NbMoCu4Al2 (P4/mmm)

NbMoCu4Al2 was derived from NbMoRu4Al2 (P4/mmm; itself made from NbRu2Al by substitution) by replacing Ru by Cu.

PBEsol: plane-wave DFT (GPAW), gave the structure
PET-OMat-S: machine-learned potential, relaxed for itself

Computing times, on virtual CPUs of a shared server
Method | k-points | One run
PBEsol (GPAW) | 9×9×6 | 1.8 min on 8 CPUs
PET-OMat-S | n/a | under 1 s on 1 CPU
One run is the wall time to compute the 8-atom cell from scratch, at fixed geometry with those k-points, plus any analysis of its bands, orbitals and charges, which differs between methods.

The density of states is a broadened average over interpolated bands, and can be 20% or more from the value at the Fermi level itself. The spins were started parallel, and another order may lie lower.

Tetragonal, P4/mmm (No. 123), with a = 4.265 Å, c = 5.959 Å
Al 1a (0, 0, 0), 1d (1/2, 1/2, 1/2)
Nb 1b (0, 0, 1/2)
Mo 1c (1/2, 1/2, 0)
Cu 4i (0, 1/2, 0.250)

Formation energy (eV/atom): PBEsol gives 0.045, PET-OMat-S gives 0.040
Spin moment per atom (μB): PBEsol gives 0.18
Volume per atom (Å³): PBEsol gives 13.55, PET-OMat-S gives 13.95
Bulk modulus (GPa): PET-OMat-S gives 152
Density of states at E_F (states/eV per atom): PBEsol gives 0.72

It has no band gap in PBEsol, and the states at the Fermi level are mainly Mo d and Nb d.

At 0 K, PET-OMat-S finds a vibration that is very soft or unstable. In PBEsol it is unstable against its elements.